Relaxed structures: Ge2SeTe

Films of Ge2SeTe with (010) faces were cut to different thicknesses. Each has the bulk's composition, and bare surfaces. Indices refer to the conventional cell of the ordered crystal (Cm). On the hexagonal axes of the simpler crystal in which Ge and Se aren't told apart, (010) is of the type {11-20}. The in-plane lattice was held at the bulk's, and all atoms relaxed.

The (010) surface of Ge2SeTe (Cm), 4.0 Å film, relaxed in r2SCAN (VASP):
8
Lattice="6.9896 -0.0164 0 -2.3677 7.2814 0 0 0 15.0218" pbc="T T F"
Te 1.04 1.781 6.553
Ge 5.845 3.404 6.668
Ge 1.323 7.023 6.742
Se 3.349 5.496 6.807
Se 4.533 1.855 8.215
Ge 2.507 3.382 8.28
Ge 4.661 7.045 8.353
Te -0.144 5.422 8.469

The (010) surface of Ge2SeTe (Cm), 6.1 Å film, relaxed in r2SCAN (VASP):
12
Lattice="6.9896 -0.0164 0 -2.3677 7.2814 0 0 0 17.0435" pbc="T T F"
Te 1.252 1.448 6.451
Se 3.554 4.962 6.638
Ge 3.429 0.14 6.686
Ge 5.483 3.686 6.688
Ge 0.064 0.01 8.522
Se 4.767 1.789 8.522
Ge 2.41 3.587 8.522
Te 0.106 5.428 8.522
Ge 3.429 0.14 10.357
Ge 5.483 3.686 10.356
Se 3.554 4.962 10.406
Te 1.252 1.448 10.592
